Relaxed structures: RbAu3Se2

In RbAu3Se2, every Rb atom was replaced by Na or Cs. Each began in the structure of RbAu3Se2, and the atoms and the lattice relaxed within its symmetry.

RbAu3Se2 (P-3m1), relaxed in PBEsol+D3(BJ) (Quantum ESPRESSO):
{"group": "P-3m1", "cell": {"a": 5.914, "c": 4.928}, "sites": [["Au", "3e", 0, 0.5, 0], ["Rb", "1b", 0, 0, 0.5], ["Se", "2d", "1/3", "2/3", 0.3586]]}

RbAu3Se2 (P-3m1), relaxed in r2SCAN (GPAW):
{"group": "P-3m1", "cell": {"a": 6.193, "c": 5.385}, "sites": [["Au", "3e", 0, 0.5, 0], ["Rb", "1b", 0, 0, 0.5], ["Se", "2d", "1/3", "2/3", 0.3166]]}

RbAu3Se2 (P-3m1), relaxed in vdW-DF-cx (SIESTA) (doubtful: it relaxed to a cell whose proportions differ from the given one's by over 8%):
{"group": "P-3m1", "cell": {"a": 6.101, "c": 5.039}, "sites": [["Au", "3e", 0, 0.5, 0], ["Rb", "1b", 0, 0, 0.5], ["Se", "2d", "1/3", "2/3", 0.3581]]}

NaAu3Se2 (P-3m1), unstable to distortion according to a learned potential, relaxed in PBEsol+D3(BJ) (Quantum ESPRESSO):
{"group": "P-3m1", "cell": {"a": 5.684, "c": 4.943}, "sites": [["Au", "3e", 0, 0.5, 0], ["Na", "1b", 0, 0, 0.5], ["Se", "2d", "1/3", "2/3", 0.3761]]}

NaAu3Se2 (P-3m1), unstable to distortion according to a learned potential, relaxed in r2SCAN (GPAW):
{"group": "P-3m1", "cell": {"a": 5.878, "c": 5.432}, "sites": [["Au", "3e", 0, 0.5, 0], ["Na", "1b", 0, 0, 0.5], ["Se", "2d", "1/3", "2/3", 0.3371]]}

NaAu3Se2 (P-3m1), unstable to distortion according to a learned potential, relaxed in vdW-DF-cx (SIESTA):
{"group": "P-3m1", "cell": {"a": 5.869, "c": 5.067}, "sites": [["Au", "3e", 0, 0.5, 0], ["Na", "1b", 0, 0, 0.5], ["Se", "2d", "1/3", "2/3", 0.3736]]}

CsAu3Se2 (P-3m1), relaxed in PBE (VASP):
{"group": "P-3m1", "cell": {"a": 6.483, "c": 5.708}, "sites": [["Au", "3e", 0, 0.5, 0], ["Cs", "1b", 0, 0, 0.5], ["Se", "2d", "1/3", "2/3", 0.2807]]}

CsAu3Se2 (P-3m1), relaxed in vdW-DF-cx (SIESTA) (doubtful: it relaxed to a cell whose proportions differ from the given one's by over 8%):
{"group": "P-3m1", "cell": {"a": 6.242, "c": 4.987}, "sites": [["Au", "3e", 0, 0.5, 0], ["Cs", "1b", 0, 0, 0.5], ["Se", "2d", "1/3", "2/3", 0.3508]]}

CsAu3Se2 (P-3m1), held on the lattice of RbAu3Se2, relaxed in PBE (VASP):
{"group": "P-3m1", "cell": {"a": 6.284, "c": 5.636}, "sites": [["Au", "3e", 0, 0.5, 0], ["Cs", "1b", 0, 0, 0.5], ["Se", "2d", "1/3", "2/3", 0.2973]]}

CsAu3Se2 (P-3m1), held on the lattice of RbAu3Se2, relaxed in vdW-DF-cx (SIESTA) (doubtful: it relaxed to a cell whose proportions differ from the given one's by over 8%):
{"group": "P-3m1", "cell": {"a": 6.098, "c": 5.043}, "sites": [["Au", "3e", 0, 0.5, 0], ["Cs", "1b", 0, 0, 0.5], ["Se", "2d", "1/3", "2/3", 0.356]]}
